CaLu2S3 (P-3m1)

CaLu2S3 was built from CaLa2S3 (P-3m1) by replacing La by Lu.

We optimised the atoms and lattice with plane-wave r2SCAN, keeping the symmetry. For comparison we relaxed it with PBEsol.

Computing times, on virtual CPUs of a shared AMD EPYC server
Method | k-points | One run
r2SCAN | 11×11×4 | 43 s on 1 CPU
PBEsol | 11×11×4 | 24 s on 1 CPU
r2SCAN+SOC | 11×11×4 | 50 s on 2 CPUs
HSE06 | 9×9×3 | 36 s on 4 CPUs
HISS+SOC | 9×9×3 | 3.1 min on 12 CPUs
One run is the wall time to compute the 6-atom cell from scratch, at fixed geometry with those k-points, plus any analysis of its bands, orbitals and charges, which differs between methods.

The formation energy's elemental references include the S8 molecule. The plasma energy is the unscreened one, from the bands' slopes on the Fermi surface, which was sampled on a fine grid of its own, and not on the k-mesh. It is not the plasmon's energy, which is shifted by transitions between bands. Among metals that have been measured, Drude fits to optical data mostly come within 10% of such values for simple and noble metals. They are up to about 40% lower for transition metals and their compounds, and lower still for strongly correlated ones. The mean over directions is a root mean square, and can be far from the value in any one direction: here the values in the basal plane and along c differ by a factor of up to 1.7. The resistivity is only the part that phonons cause in a perfect, ordered crystal, by the Boltzmann equation with harmonic phonons and no thermal expansion. In tests, half of 74 compounds measured 1.1 to 2 times r2SCAN's value, or 1.2 to 2.1 times PBEsol's, in part from their defects. A quarter measured more, carbides often several times as much, and a few about a third less than was computed. The mean over directions is the inverse of the mean conductivity, and is near a polycrystal's value.

{"space_group": "P-3m1 (No. 164)", "abc_angstrom": [3.858, 3.858, 9.467], "angles": [90, 90, 120], "sites": [["S", "1b", 0, 0, 0.5], ["S", "2d", 0.6667, 0.3333, 0.1784], ["Ca", "1a", 0, 0, 0], ["Lu", "2d", 0.3333, 0.6667, 0.3467]]}

Property | r2SCAN | PBEsol
Formation energy (eV/atom) | −2.233 | −2.060
Volume per atom (Å³) | 20.34 | 19.69
Resistivity from phonons at 300 K (mean over directions), in μΩ cm | 44.0 | 31.3
Drude plasma energy (mean over directions), in eV | 3.71 | 4.02

It has no band gap in r2SCAN, and the states at the Fermi level are mainly Lu d. It has none in HSE06 or HISS+SOC either.

At 0 K, r2SCAN finds no imaginary vibration in a supercell of 192 atoms, though the machine-learned potential PET-OMAD-S finds a vibration that is very soft or unstable.